Relaxed structures: Sn3Ge2Si

In Sn3Ge2Si, one Si atom in 4 was replaced by N, As or Sb. All runs used one cell of 24 atoms, in which the atoms and the lattice relaxed.

Sn3Ge2Si (P3m1), relaxed in PBE (GPAW):
{"group": "P3m1", "cell": {"a": 4.348, "c": 10.772}, "sites": [["Ge", "1a", 0, 0, 0.3969], ["Ge", "1b", "1/3", "2/3", 0.328], ["Si", "1b", "1/3", "2/3", 0.1012], ["Sn", "1a", 0, 0, 0.6458], ["Sn", "1c", "2/3", "1/3", 0.022], ["Sn", "1c", "2/3", "1/3", 0.7561]]}

N substituting for Si in Sn3Ge2Si (P3m1), 1 in 4, relaxed in PBE (GPAW):
{"group": "P3m1", "cell": {"a": 8.587, "c": 10.615}, "sites": [["Ge", "1a", 0, 0, 0.7019], ["Ge", "1b", "1/3", "2/3", 0.5974], ["Ge", "3d", 0.0005, 0.5002, 0.6736], ["Ge", "3d", 0.3289, 0.1644, 0.6139], ["N", "1a", 0, 0, 0.8904], ["Si", "3d", 0.0028, 0.5014, 0.9018], ["Sn", "1b", "1/3", "2/3", 0.3416], ["Sn", "1c", "2/3", "1/3", 0.2513], ["Sn", "1c", "2/3", "1/3", 0.9793], ["Sn", "3d", 0.1505, 0.301, 0.962], ["Sn", "3d", 0.1625, 0.3251, 0.2325], ["Sn", "3d", 0.3257, 0.1629, 0.3623]]}

As substituting for Si in Sn3Ge2Si (P3m1), 1 in 4, relaxed in PBE (GPAW):
{"group": "P3m1", "cell": {"a": 8.781, "c": 10.726}, "sites": [["As", "1a", 0, 0, 0.8997], ["Ge", "1a", 0, 0, 0.6639], ["Ge", "1b", "1/3", "2/3", 0.6027], ["Ge", "3d", 0.0009, 0.5005, 0.6688], ["Ge", "3d", 0.3354, 0.1677, 0.6048], ["Si", "3d", 0.5015, 0.0029, 0.8962], ["Sn", "1b", "1/3", "2/3", 0.352], ["Sn", "1c", "2/3", "1/3", 0.2471], ["Sn", "1c", "2/3", "1/3", 0.9801], ["Sn", "3d", 0.1661, 0.3321, 0.2474], ["Sn", "3d", 0.1724, 0.3448, 0.9802], ["Sn", "3d", 0.3337, 0.1669, 0.3541]]}

Sb substituting for Si in Sn3Ge2Si (P3m1), 1 in 4, relaxed in PBE (GPAW):
{"group": "P3m1", "cell": {"a": 8.83, "c": 10.797}, "sites": [["Ge", "1a", 0, 0, 0.65], ["Ge", "1b", "1/3", "2/3", 0.6059], ["Ge", "3d", 0.0013, 0.5007, 0.6689], ["Ge", "3d", 0.3375, 0.1688, 0.6014], ["Sb", "1a", 0, 0, 0.8994], ["Si", "3d", 0.5014, 0.0028, 0.8957], ["Sn", "1b", "1/3", "2/3", 0.3578], ["Sn", "1c", "2/3", "1/3", 0.2434], ["Sn", "1c", "2/3", "1/3", 0.9786], ["Sn", "3d", 0.1675, 0.3349, 0.2515], ["Sn", "3d", 0.1785, 0.3571, 0.9857], ["Sn", "3d", 0.3365, 0.1682, 0.3517]]}
